Relaxed structures: FeCo4

Films of FeCo4 with (0001) faces were cut to different thicknesses. Each has the bulk's composition, and bare surfaces. Indices refer to the conventional cell of the ordered crystal (R-3m). On the cubic axes of the simpler crystal in which Fe and Co aren't told apart, (0001) is of the type {111}. The in-plane lattice was held at the bulk's, and all atoms relaxed.

FeCo4 (R-3m), spin-polarized, relaxed in PBEsol (Quantum ESPRESSO):
{"group": "R-3m", "cell": {"a": 3.933, "c": 12.026}, "sites": [["Co", "6c", 0, 0, 0.1952], ["Co", "6c", 0, 0, 0.3987], ["Fe", "3a", 0, 0, 0]]}

The (0001) surface of FeCo4 (R-3m), 4.0 Å film, spin-polarized, relaxed in PBEsol (Quantum ESPRESSO):
5
Lattice="3.9327 0 0 -1.9664 3.4058 0 0 0 16.3196" pbc="T T F"
Co 0 0 6.804
Co 0 2.271 7.235
Fe 1.966 1.135 8.16
Co 0 0 9.084
Co 0 2.271 9.516

The (0001) surface of FeCo4 (R-3m), 8.0 Å film, spin-polarized, relaxed in PBEsol (Quantum ESPRESSO):
10
Lattice="3.9327 0 0 -1.9664 3.4058 0 0 0 20.3207" pbc="T T F"
Co 0 0 6.703
Co 0 2.271 7.429
Fe 1.966 1.135 8.001
Co 0 0 8.949
Co 0 2.271 9.93
Co 1.966 1.135 10.39
Co 0 0 11.372
Fe 0 2.271 12.319
Co 1.966 1.135 12.892
Co 0 0 13.617

The (0001) surface of FeCo4 (R-3m), 12.0 Å film, spin-polarized, relaxed in PBEsol (Quantum ESPRESSO):
15
Lattice="3.9327 0 0 -1.9664 3.4058 0 0 0 24.3217" pbc="T T F"
Co 0 0 6.706
Co 0 2.271 7.428
Fe 1.966 1.135 8.009
Co 0 0 8.968
Co 0 2.271 9.839
Co 1.966 1.135 10.433
Co 0 0 11.393
Fe 0 2.271 12.161
Co 1.966 1.135 12.929
Co 0 0 13.888
Co 0 2.271 14.482
Co 1.966 1.135 15.354
Fe 0 0 16.313
Co 0 2.271 16.893
Co 1.966 1.135 17.615
